MgZnCdSe3 (P1)

This crystal was derived from MgZn2O3 (Cc) by replacing 50% of the Zn by Cd in an ordered pattern, then replacing O by Se.

How was it computed?
Our DFT code relaxed the cell in PBEsol, with our DFT code's soft PAW datasets, plane waves to 420 eV, Gaussian smearing of 0.02 eV. That geometry also served for the hybrid HSE06 (VASP). A copy was also relaxed with the machine-learned potential MACE-MPA-0.

Computing times, on virtual CPUs of a shared AMD EPYC server
Method | k-points | One run
PBEsol (our DFT code) | 5×5×4 | 3.5 min on 1 CPU
r2SCAN (our DFT code) | 5×5×4 | 67 s on 2 CPUs
HSE06 (VASP) | 3×3×2 | not given
MACE-MPA-0 | n/a | under 1 s on 1 CPU
One run is the wall time to compute the 12-atom cell from scratch, at fixed geometry with those k-points, plus any analysis of its bands, orbitals and charges, which differs between methods.

What does the calculation predict?
Property | Method and value
Band gap (eV) | PBEsol gives 1.35, HSE06 gives 2.50
Formation energy (eV/atom) | PBEsol gives −0.809, MACE-MPA-0 gives −0.864
Volume per atom (Å³) | PBEsol gives 25.42, MACE-MPA-0 gives 26.88
Mean static permittivity | PBEsol gives 9.4
Bulk modulus (GPa) | PBEsol gives 54, MACE-MPA-0 gives 46
Harmonic-mean electron mass (m_e) | PBEsol gives 0.117

In PBEsol the gap is direct; the valence edge is mainly Se p. The hybrid DD-r2SCANH in the program VASP has no result, as it needs a permittivity, and no sound one was reached.

What is known of its stability?
At 0 K, PBEsol finds no imaginary vibration at the zone centre.

Where are the atoms?
The crystal is triclinic (P1). Its primitive cell in fractional coordinates:
a, b, c = 7.214, 7.21, 7.183 Å; α, β, γ = 99.46°, 99.45°, 120.15°
Se 0.5255 0.7125 0.8594
Se 0.6974 0.5517 0.3841
Se 0.3662 0.8538 0.3588
Se 0.8904 0.386 0.8842
Se 0.2031 0.0216 0.8763
Se 0.0593 0.2163 0.3773
Mg 0.9167 0.0802 0.9995
Mg 0.0876 0.9135 0.4993
Cd 0.7481 0.2472 0.4972
Cd 0.5768 0.4194 0.9974
Zn 0.2502 0.7449 0.9961
Zn 0.4104 0.5844 0.4966